Relaxed structures: AgInS2

In AgInS2, one S atom in 16 (site 2 of 2) was replaced by N or Br. All runs used one cell of 32 atoms, in which the atoms and the lattice relaxed.

AgInS2 (Pna21), relaxed in revPBE+D3 (SIESTA):
{"group": "Pna2_1", "cell": {"a": 7.006, "b": 8.252, "c": 6.709}, "sites": [["Ag", "4a", 0.0932, 0.3699, 0.5602], ["In", "4a", 0.0859, 0.8727, 0.5667], ["S", "4a", 0.0702, 0.8786, 0.1961], ["S", "4a", 0.0778, 0.377, 0.1842]]}

Br substituting for S (site 2 of 2) in AgInS2 (Pna21), 1 in 16, relaxed in r2SCAN (our DFT code):
32
Lattice="-7.1062 -0.0018 -6.8209 7.1196 -0.0031 -6.8351 0.0075 -8.3399 -6.8309" pbc="T T T"
Ag -2.908 -7.339 -16.629
Ag 0.687 -5.221 -16.619
S -0.49 -7.335 -15.74
In -0.541 -7.281 -13.238
In -4.075 -5.204 -13.219
In 3.017 -5.218 -13.209
Ag -0.609 -3.078 -13.239
In 6.564 -7.238 -12.901
S -2.918 -7.283 -12.475
S 0.636 -5.226 -12.464
S 4.151 -7.282 -12.382
S -2.997 -3.165 -12.297
S 4.071 -3.16 -12.306
S 0.549 -1.014 -12.252
Ag -3.337 -7.306 -10.005
Ag 0.801 -4.899 -9.983
In 4.119 -3.155 -9.815
In -2.964 -3.134 -9.805
In 0.581 -1.072 -9.744
S 6.473 -3.136 -8.978
S -4.172 -1.103 -8.983
S 2.953 -1.113 -8.968
S -4.029 -5.176 -8.87
S 3.058 -5.213 -8.898
S -0.626 -3.098 -8.949
Br -0.491 -7.357 -8.843
Ag -0.668 -3.13 -6.393
Ag -4.205 -1.066 -6.423
Ag 2.964 -1.074 -6.409
S 0.534 -1.017 -5.557
S 0.678 -5.166 -5.542
In 0.649 -1.26 -3.099

Br substituting for S (site 2 of 2) in AgInS2 (Pna21), 1 in 16, relaxed in PBEsol (our DFT code):
32
Lattice="-7.0532 0.0026 -6.7502 7.0619 -0.0072 -6.7594 0.0101 -8.2139 -6.7576" pbc="T T T"
Ag -2.866 -7.226 -16.461
Ag 0.677 -5.136 -16.448
S -0.505 -7.196 -15.594
In -0.541 -7.168 -13.093
In -4.051 -5.125 -13.078
In 2.986 -5.14 -13.064
Ag -0.619 -3.041 -13.095
In 6.508 -7.138 -12.763
S -2.912 -7.204 -12.322
S 0.616 -5.114 -12.299
S 4.102 -7.206 -12.229
S -2.96 -3.082 -12.192
S 0.559 -1.033 -12.15
Ag -3.274 -7.187 -9.891
Ag 0.799 -4.842 -9.855
In -2.939 -3.077 -9.702
In 4.089 -3.109 -9.711
In 0.583 -1.056 -9.645
S 6.433 -3.124 -8.852
S -4.125 -1.046 -8.863
Br -0.512 -7.218 -8.77
S 3.021 -5.171 -8.825
S -4.032 -5.114 -8.799
S -0.61 -3.08 -8.833
S 2.945 -1.067 -8.849
Ag -4.186 -1.049 -6.356
Ag -0.664 -3.084 -6.327
Ag 2.922 -1.057 -6.341
S 0.658 -5.057 -5.461
S 0.547 -1.031 -5.52
S -3.001 -3.075 -5.44
In 0.653 -1.243 -3.059

Br substituting for S (site 2 of 2) in AgInS2 (Pna21), 1 in 16, relaxed in r2SCAN+D4 (our DFT code):
32
Lattice="-7.0718 -0.0024 -6.7961 7.0882 -0.0048 -6.8133 0.0096 -8.2979 -6.8091" pbc="T T T"
Ag -2.885 -7.304 -16.58
Ag 0.691 -5.193 -16.567
S -0.482 -7.295 -15.693
In -0.536 -7.245 -13.199
In -4.052 -5.18 -13.172
In 3.002 -5.194 -13.163
Ag -0.602 -3.06 -13.197
In 6.536 -7.2 -12.859
S -2.903 -7.255 -12.431
S 0.63 -5.197 -12.419
S 4.129 -7.253 -12.342
S -2.976 -3.148 -12.254
S 4.053 -3.143 -12.264
S 0.552 -1.013 -12.211
Ag -3.303 -7.268 -9.969
Ag 0.793 -4.891 -9.946
In -2.948 -3.114 -9.77
In 4.102 -3.146 -9.78
In 0.585 -1.07 -9.711
S 3.044 -5.197 -8.868
S -0.618 -3.089 -8.914
S 6.448 -3.127 -8.945
S -4.15 -1.09 -8.95
S 2.949 -1.107 -8.934
Br -0.495 -7.311 -8.816
S -4.007 -5.152 -8.838
Ag -0.67 -3.114 -6.373
Ag -4.186 -1.062 -6.406
Ag 2.949 -1.073 -6.39
S 0.675 -5.131 -5.521
S 0.533 -1.016 -5.543
In 0.643 -1.249 -3.09
